Orthorhombic Sn2SiGeSe8 from first principles

This crystal was built from SnGeO4 (I41md; itself made from SnO2 by substitution) by replacing 50% of the Ge by Si in an ordered pattern, then replacing O by Se.

The geometry is from PBEsol (VASP, 520 eV cutoff) under symmetry constraints. Values from the machine-learned potential MACE-MPA-0 follow a separate relaxation.

Computing times, on virtual CPUs of a shared server
Method | k-points | One run
PBEsol (VASP) | 5×5×5 | 2 min on 4 CPUs
MACE-MPA-0 | n/a | under 1 s on 1 CPU
One run is the wall time to compute the 12-atom cell from scratch, at fixed geometry with those k-points, plus any analysis of its bands, orbitals and charges, which differs between methods.

A machine-learned potential finds that this structure, once disturbed, distorts and gains at least 171 meV per atom. The density of states is a broadened average over interpolated bands, and can be 20% or more from the value at the Fermi level itself.

The crystal is orthorhombic (Imm2). Its primitive cell in POSCAR format:
Sn2SiGeSe8
1.0
4.3839 4.4151 3.842
-4.3839 -4.4151 3.842
4.3839 -4.4151 -3.842
Se Si Ge Sn
8 1 1 2
Direct
0.2316 0.9185 0.6869
0.2316 0.5447 0.3131
0.713 0.5087 0.2043
0.3044 0.5087 0.7957
0.7701 0.4633 0.6932
0.7701 0.0769 0.3068
0.1824 0.9891 0.1933
0.7958 0.9891 0.8067
0.9978 0.4978 0.5
0.746 0.746 0
0.2525 0.2525 0
0.5046 0.0046 0.5

Method | Formation energy (eV/atom) | Volume per atom (Å³) | Density of states within 0.4 eV of E_F (states/eV per atom)
PBEsol | −0.069 | 24.79 | 0.45
MACE-MPA-0 | −0.065 | 25.87 | n/a

It has no band gap in PBEsol, and the states at the Fermi level are mainly Se p.

At 0 K, MACE-MPA-0 finds it unstable, with imaginary vibration at the zone centre (down to 114i cm⁻¹).